Crystal record: Ca4Pd3AuAl4Ge4 (R3m)

This crystal was built from CaPdGaGe (R3m) by replacing Ga by Al, then replacing 25% of the Pd by Au in an ordered pattern.

Method
Structure relaxed by r2SCAN in the program VASP. Relaxed separately: the machine-learned potential PET-MAD-S 1.6.

Computing times, on virtual CPUs of a shared AMD EPYC server
Method | k-points | One run
r2SCAN (VASP) | 5×5×5 | not given
r2SCAN (GPAW) | 5×5×5 | 26 min on 8 CPUs
r2SCAN-L (VASP) | 5×5×5 | not given
PET-MAD-S 1.6 | n/a | under 1 s on 1 CPU
One run is the wall time to compute the 16-atom cell from scratch, at fixed geometry with those k-points, plus any analysis of its bands, orbitals and charges, which differs between methods.

The density of states is a broadened average over interpolated bands, and can be 20% or more from the value at the Fermi level itself.

Properties
Property | r2SCAN | PET-MAD-S 1.6
Formation energy (eV/atom) | −0.633 | −0.642
Volume per atom (Å³) | 21.04 | 20.99
Bulk modulus (GPa) | n/a | 68
Density of states within 0.4 eV of E_F (states/eV per atom) | 0.39 | n/a

It has no band gap in r2SCAN.

Stability
At 0 K, PET-MAD-S 1.6 finds no imaginary vibration at the zone centre. Its r2SCAN energy of mixing from CaPdAlGe and CaAuAlGe in the R3m structure is −7 meV/atom.

Structure
data_Ca4Pd3AuAl4Ge4
_symmetry_space_group_name_H-M 'R3m'
_symmetry_Int_Tables_number 160
_cell_length_a 8.572
_cell_length_b 8.572
_cell_length_c 15.868
_cell_angle_alpha 90
_cell_angle_beta 90
_cell_angle_gamma 120
loop_
_atom_site_label
_atom_site_fract_x
_atom_site_fract_y
_atom_site_fract_z
Ca1 0 0 0.9946
Ca2 0.1656 0.3312 0.3309
Al1 0.3285 0.1642 0.1319
Al2 0 0 0.4659
Ge1 0 0 0.2078
Ge2 0.0034 0.5017 0.2086
Au1 0 0 0.7907
Pd1 0.1673 0.3345 0.1396